Relaxed structures: In4AlPAs4

Films of In4AlPAs4 with (100) faces were cut to different thicknesses. Each has the bulk's composition, and bare surfaces. Indices refer to the conventional cell of the ordered crystal (I-4m2). The in-plane lattice was held at the bulk's, and all atoms relaxed.

In4AlPAs4 (I-4m2), relaxed in HSE06:
{"group": "I-4m2", "cell": {"a": 4.228, "c": 29.886}, "sites": [["Al", "2d", 0, 0.5, 0.75], ["As", "4e", 0, 0, 0.1009], ["As", "4e", 0, 0, 0.2944], ["In", "4f", 0, 0.5, 0.153], ["In", "4f", 0, 0.5, 0.5488], ["P", "2b", 0, 0, 0.5]]}

In4AlPAs4 (I-4m2), relaxed in r2SCAN+D3(BJ)-ATM:
{"group": "I-4m2", "cell": {"a": 4.212, "c": 29.776}, "sites": [["Al", "2d", 0, 0.5, 0.75], ["As", "4e", 0, 0, 0.101], ["As", "4e", 0, 0, 0.2942], ["In", "4f", 0, 0.5, 0.1531], ["In", "4f", 0, 0.5, 0.5489], ["P", "2b", 0, 0, 0.5]]}

The (100) surface of In4AlPAs4 (I-4m2), 4.2 Å film, relaxed in HSE06:
20
Lattice="4.2276 0 0 0 29.8854 0 0 0 15.1086" pbc="T T F"
As 2.114 5.98 6.09
As 2.114 11.574 6.15
As 2.114 17.919 6.219
As 2.114 23.424 6.276
P 2.114 29.645 6.524
In 0 4.889 7.154
In 0 10.494 7.217
In 0 16.753 7.189
Al 0 22.575 7.288
In 0 28.588 7.413
In 2.114 13.645 7.696
Al 2.114 7.632 7.821
In 2.114 1.81 7.92
In 2.114 25.437 7.891
In 2.114 19.831 7.955
P 0 14.702 8.585
As 0 8.481 8.832
As 0 2.977 8.89
As 0 20.923 9.018
As 0 26.517 8.959

The (100) surface of In4AlPAs4 (I-4m2), 4.2 Å film, relaxed in PBEsol:
20
Lattice="4.2171 0 0 0 29.7411 0 0 0 15.1086" pbc="T T F"
As 2.109 6.039 5.999
As 2.109 23.193 6.155
As 2.109 11.422 6.276
As 2.109 17.909 6.288
P 2.109 29.511 6.522
In 0 4.953 7.086
In 0 16.731 7.25
Al 0 22.441 7.262
In 0 10.37 7.38
In 0 28.442 7.396
In 2.109 13.572 7.713
In 2.109 25.241 7.728
Al 2.109 7.571 7.847
In 2.109 1.86 7.859
In 2.109 19.823 8.023
P 0 14.641 8.587
As 0 3.038 8.821
As 0 26.292 8.832
As 0 8.322 8.954
As 0 20.91 9.109

The (100) surface of In4AlPAs4 (I-4m2), 4.2 Å film, relaxed in r2SCAN:
20
Lattice="4.2275 0 0 0 29.8925 0 0 0 15.1086" pbc="T T F"
As 2.114 5.98 6.1
As 2.114 11.586 6.153
As 2.114 17.913 6.222
As 2.114 23.43 6.285
P 2.114 29.651 6.502
In 0 4.883 7.155
In 0 10.507 7.223
In 0 16.754 7.202
Al 0 22.581 7.284
In 0 28.598 7.403
In 2.114 13.652 7.706
Al 2.114 7.635 7.825
In 2.114 1.807 7.907
In 2.114 25.453 7.886
In 2.114 19.83 7.953
P 0 14.704 8.607
As 0 8.484 8.824
As 0 2.967 8.887
As 0 20.926 9.008
As 0 26.532 8.956

The (100) surface of In4AlPAs4 (I-4m2), 6.3 Å film, relaxed in HSE06:
30
Lattice="4.2276 0 0 0 29.8854 0 0 0 17.2172" pbc="T T F"
As 2.114 12.019 6.204
As 2.114 17.973 6.204
As 2.114 6.215 6.344
As 2.114 23.697 6.254
P 2.114 29.865 6.313
In 0 10.65 6.839
In 0 28.587 6.842
In 0 4.814 6.885
In 0 16.611 6.861
Al 0 22.585 6.916
In 2.114 1.204 8.609
As 0 2.811 8.609
Al 2.114 7.289 8.609
As 0 8.68 8.609
In 2.114 13.243 8.609
P 0 14.751 8.609
In 2.114 19.194 8.609
As 0 20.815 8.609
In 2.114 25.005 8.609
As 0 26.616 8.609
In 0 4.814 10.333
Al 0 22.585 10.301
In 0 10.65 10.378
In 0 16.611 10.356
In 0 28.587 10.375
As 2.114 6.215 10.873
P 2.114 29.865 10.904
As 2.114 12.019 11.013
As 2.114 17.973 11.013
As 2.114 23.697 10.964

The (100) surface of In4AlPAs4 (I-4m2), 6.3 Å film, relaxed in PBEsol:
30
Lattice="4.2171 0 0 0 29.7411 0 0 0 17.2172" pbc="T T F"
As 2.109 11.98 6.197
As 2.109 17.888 6.197
As 2.109 23.586 6.246
As 2.109 6.204 6.335
P 2.109 29.734 6.306
In 0 4.807 6.905
In 0 10.615 6.858
In 0 16.531 6.876
Al 0 22.474 6.932
In 0 28.456 6.865
In 2.109 1.181 8.609
As 0 2.79 8.609
Al 2.109 7.242 8.609
As 0 8.635 8.609
In 2.109 13.161 8.609
P 0 14.664 8.609
In 2.109 19.063 8.609
As 0 20.685 8.609
In 2.109 24.854 8.609
As 0 26.469 8.609
In 0 4.807 10.312
In 0 16.531 10.341
Al 0 22.474 10.285
In 0 10.615 10.359
In 0 28.456 10.352
As 2.109 6.204 10.882
P 2.109 29.734 10.911
As 2.109 11.98 11.02
As 2.109 17.888 11.021
As 2.109 23.586 10.971

The (100) surface of In4AlPAs4 (I-4m2), 6.3 Å film, relaxed in r2SCAN:
30
Lattice="4.2275 0 0 0 29.8925 0 0 0 17.2172" pbc="T T F"
As 2.114 12.028 6.2
As 2.114 17.982 6.201
As 2.114 6.224 6.347
As 2.114 23.69 6.252
P 2.114 29.873 6.307
In 0 10.658 6.836
In 0 28.59 6.842
In 0 4.82 6.886
In 0 16.619 6.857
Al 0 22.582 6.908
In 2.114 1.199 8.609
As 0 2.81 8.609
Al 2.114 7.299 8.609
As 0 8.686 8.609
In 2.114 13.244 8.609
P 0 14.755 8.609
In 2.114 19.195 8.609
As 0 20.822 8.609
In 2.114 24.998 8.609
As 0 26.614 8.609
In 0 4.82 10.331
Al 0 22.582 10.31
In 0 10.658 10.381
In 0 16.619 10.36
In 0 28.59 10.375
As 2.114 6.224 10.87
P 2.114 29.873 10.91
As 2.114 12.028 11.017
As 2.114 17.982 11.016
As 2.114 23.69 10.965

The (100) surface of In4AlPAs4 (I-4m2), 8.4 Å film, relaxed in HSE06:
40
Lattice="4.2276 0 0 0 29.8854 0 0 0 19.3258" pbc="T T F"
As 2.114 12.027 6.224
As 2.114 23.643 6.229
P 2.114 29.865 6.192
As 2.114 6.238 6.282
As 2.114 17.95 6.262
In 0 28.651 6.859
In 0 4.901 6.97
In 0 10.712 6.988
Al 0 22.626 7.041
In 0 16.677 7.1
In 2.114 1.311 8.372
In 2.114 25.141 8.421
Al 2.114 7.368 8.465
In 2.114 13.335 8.529
In 2.114 19.343 8.514
As 0 2.872 8.591
As 0 26.71 8.594
As 0 8.711 8.657
P 0 14.797 8.78
As 0 20.918 8.772
P 2.114 29.74 10.546
As 2.114 5.976 10.554
As 2.114 11.767 10.732
As 2.114 17.815 10.735
As 2.114 23.653 10.669
In 0 4.4 10.812
In 0 28.277 10.797
In 0 10.198 10.905
Al 0 22.311 10.861
In 0 16.254 10.954
In 2.114 1.734 12.226
Al 2.114 7.683 12.284
In 2.114 25.655 12.338
In 2.114 19.844 12.356
In 2.114 13.709 12.467
As 0 21.18 13.044
As 0 3.007 13.064
As 0 8.701 13.096
P 0 14.923 13.134
As 0 26.969 13.102

The (100) surface of In4AlPAs4 (I-4m2), 8.4 Å film, relaxed in PBEsol:
40
Lattice="4.2171 0 0 0 29.7411 0 0 0 19.3258" pbc="T T F"
P 2.109 -0.002 6.201
As 2.109 11.963 6.219
As 2.109 17.866 6.246
As 2.109 23.555 6.216
As 2.109 6.203 6.282
In 0 28.531 6.896
In 0 4.88 7.012
In 0 10.662 7.017
In 0 16.605 7.114
Al 0 22.541 7.052
In 2.109 1.295 8.395
In 2.109 25.013 8.424
Al 2.109 7.316 8.47
In 2.109 13.259 8.521
In 2.109 19.245 8.497
As 0 2.85 8.622
As 0 26.577 8.609
As 0 8.653 8.671
P 0 14.713 8.773
As 0 20.813 8.765
As 2.109 5.943 10.561
P 2.109 29.584 10.553
As 2.109 11.706 10.717
As 2.109 17.721 10.703
As 2.109 23.523 10.655
In 0 4.375 10.829
In 0 28.129 10.804
In 0 10.143 10.901
In 0 16.166 10.931
Al 0 22.187 10.855
In 2.109 1.735 12.212
Al 2.109 7.671 12.274
In 2.109 19.751 12.314
In 2.109 25.532 12.308
In 2.109 13.66 12.43
As 0 21.074 13.044
As 0 2.996 13.08
As 0 8.684 13.11
P 0 14.869 13.125
As 0 26.834 13.107

The (100) surface of In4AlPAs4 (I-4m2), 8.4 Å film, relaxed in r2SCAN:
40
Lattice="4.2275 0 0 0 29.8925 0 0 0 19.3258" pbc="T T F"
As 2.114 12.026 6.217
As 2.114 23.648 6.228
P 2.114 29.88 6.191
As 2.114 6.241 6.291
As 2.114 17.961 6.256
In 0 28.663 6.862
In 0 4.901 6.972
In 0 10.711 6.983
Al 0 22.63 7.027
In 0 16.685 7.092
In 2.114 1.309 8.381
In 2.114 25.144 8.422
Al 2.114 7.37 8.472
In 2.114 13.331 8.524
In 2.114 19.35 8.511
As 0 2.872 8.596
As 0 26.715 8.593
As 0 8.709 8.655
P 0 14.797 8.77
As 0 20.93 8.762
As 2.114 5.984 10.564
P 2.114 29.743 10.556
As 2.114 11.769 10.733
As 2.114 17.818 10.73
As 2.114 23.655 10.671
In 0 4.404 10.815
In 0 28.277 10.802
In 0 10.198 10.904
In 0 16.255 10.945
Al 0 22.316 10.854
In 2.114 1.739 12.234
Al 2.114 7.684 12.299
In 2.114 25.658 12.343
In 2.114 19.847 12.354
In 2.114 13.716 12.464
As 0 21.187 13.035
As 0 3.015 13.07
As 0 8.702 13.098
P 0 14.934 13.135
As 0 26.972 13.109

The (100) surface of In4AlPAs4 (I-4m2), 8.4 Å film, relaxed in r2SCAN+D3(BJ)-ATM:
40
Lattice="4.2117 0 0 0 29.7768 0 0 0 19.3258" pbc="T T F"
As 2.106 11.995 6.222
As 2.106 23.546 6.231
P 2.106 29.761 6.179
As 2.106 6.228 6.28
As 2.106 17.896 6.268
In 0 28.544 6.86
In 0 4.886 6.967
In 0 10.678 6.99
Al 0 22.532 7.038
In 0 16.62 7.11
In 2.106 1.302 8.366
In 2.106 25.038 8.422
Al 2.106 7.344 8.463
In 2.106 13.279 8.534
In 2.106 19.272 8.525
As 0 2.861 8.586
As 0 26.607 8.594
As 0 8.678 8.655
P 0 14.741 8.789
As 0 20.848 8.78
As 2.106 5.959 10.546
P 2.106 29.629 10.537
As 2.106 11.718 10.732
As 2.106 17.749 10.74
As 2.106 23.567 10.671
In 0 4.383 10.801
In 0 28.167 10.791
In 0 10.15 10.904
Al 0 22.233 10.863
In 0 16.19 10.96
In 2.106 1.731 12.216
Al 2.106 7.644 12.288
In 2.106 25.567 12.336
In 2.106 19.774 12.359
In 2.106 13.656 12.466
As 0 21.116 13.045
As 0 3.008 13.058
As 0 8.658 13.095
P 0 14.873 13.147
As 0 26.884 13.104
